Relaxed structures: NiZnSe2

In strained NiZnSe2, one Zn atom in 7 was replaced by Ga or In. All runs used one cell of 28 atoms, in which the atoms and the lattice normal to the strained plane relaxed.

NiZnSe2 (R-3m), under -1.6% of biaxial strain in the (0001) plane ({111} on the underlying cubic axes), relaxed in PBE:
{"group": "R-3m", "cell": {"a": 3.573, "c": 18.567}, "sites": [["Ni", "3a", 0, 0, 0], ["Se", "6c", 0, 0, 0.2597], ["Zn", "3b", 0, 0, 0.5]]}

Ga substituting for Zn in NiZnSe2 (R-3m), under -1.6% of biaxial strain in the (0001) plane ({111} on the underlying cubic axes), 1 in 7, relaxed in PBE:
{"group": "R-3", "cell": {"a": 9.453, "c": 18.661}, "sites": [["Ga", "3b", 0, 0, 0.5], ["Ni", "3a", 0, 0, 0], ["Ni", "18f", 0.0489, 0.2376, 0.6658], ["Se", "6c", 0, 0, 0.2613], ["Se", "18f", 0.0469, 0.2379, 0.9269], ["Se", "18f", 0.0494, 0.2424, 0.4064], ["Zn", "18f", 0.0465, 0.237, 0.1665]]}

In substituting for Zn in NiZnSe2 (R-3m), under -1.6% of biaxial strain in the (0001) plane ({111} on the underlying cubic axes), 1 in 7, relaxed in PBE:
{"group": "R-3", "cell": {"a": 9.453, "c": 18.897}, "sites": [["In", "3b", 0, 0, 0.5], ["Ni", "3a", 0, 0, 0], ["Ni", "18f", 0.0518, 0.2379, 0.6658], ["Se", "6c", 0, 0, 0.261], ["Se", "18f", 0.0443, 0.2363, 0.9266], ["Se", "18f", 0.0508, 0.2479, 0.4038], ["Zn", "18f", 0.0432, 0.2343, 0.1665]]}
